CaS2 (C2/c)

CaS2 was modelled from CaO2 (C2/c) by replacing O by S.

How was it computed?
Structure relaxed by HSE06 in the program VASP. Also run on that structure: G0W0@PBE (VASP) and RPA@r2SCAN (VASP). Relaxed separately: r2SCAN (VASP).

Computing times, on virtual CPUs of a shared Intel Xeon server
Method | k-points | One run
HSE06 (VASP) | 4×4×2 | 4.6 min on 4 CPUs
r2SCAN (VASP) | 7×7×4 | 4.3 min on 1 CPU
TM (VASP) | 7×7×4 | 5.3 min on 1 CPU
mBJ (VASP) | 7×7×4 | 4.7 min on 1 CPU
B3PW91 (VASP) | 4×4×2 | 87 s on 8 CPUs
G0W0@PBE (VASP) | 4×4×2 | 23 min on 16 CPUs
evGW0@r2SCAN (VASP) | 4×4×2 | 20 min on 16 CPUs
RPA@r2SCAN (VASP) | n/a | 61 min on 16 CPUs
One run is the wall time to compute the 6-atom cell from scratch, at fixed geometry with those k-points, plus any analysis of its bands, orbitals and charges, which differs between methods. Semilocal runs correct the energies, forces and stresses of HSE06 (VASP) for a coarse k-mesh, and a single run's time leaves them out. The RPA's time for a cell covers about twenty starts of its program, on the primitive cell and several k-meshes, which count as one run.

The G0W0@PBE gap is rough, as its basis and k-mesh aren't fully converged. The formation energy's elemental references include the S8 molecule. The RPA's numerical error is about 5 meV per atom in a crystal with a clear gap and 15 in one without, or at times three times that, so it doesn't resolve smaller differences. The HSE06 k-mesh is coarse, which can put its gap about 0.05 eV off.

Where are the atoms?
The crystal is monoclinic (C2/c). Its primitive cell in fractional coordinates:
a, b, c = 4.924, 4.924, 8.038 Å; α, β, γ = 116.12°, 116.12°, 52.36°
S 0.7914 0.5289 0.5255
S 0.2086 0.4711 0.4745
S 0.4711 0.2086 0.9745
S 0.5289 0.7914 0.0255
Ca 0.865 0.135 0.75
Ca 0.135 0.865 0.25

Ca has 8 S at 2.88 to 2.97 Å.

What does the calculation predict?
Method | Band gap (eV) | Formation energy (eV/atom) | Volume per atom (Å³)
HSE06 | 2.39 | −1.430 | 22.42
G0W0@PBE | 2.76 | n/a | n/a
r2SCAN | 1.60 | −1.554 | 22.40
RPA@r2SCAN | n/a | −1.637 | n/a

In HSE06 the gap is nearly direct; the valence edge is mainly S p; the conduction edge is mainly S p. The self-consistent evGW0@r2SCAN in the program VASP gives a band gap of 3.23 eV. Local-orbital LDA in the program SIESTA disagrees on the volume per atom, giving 20.67 Å³.

What is known of its stability?
At 0 K, the machine-learned potential MACE-MPA-0 finds no imaginary vibration in a supercell of 48 atoms.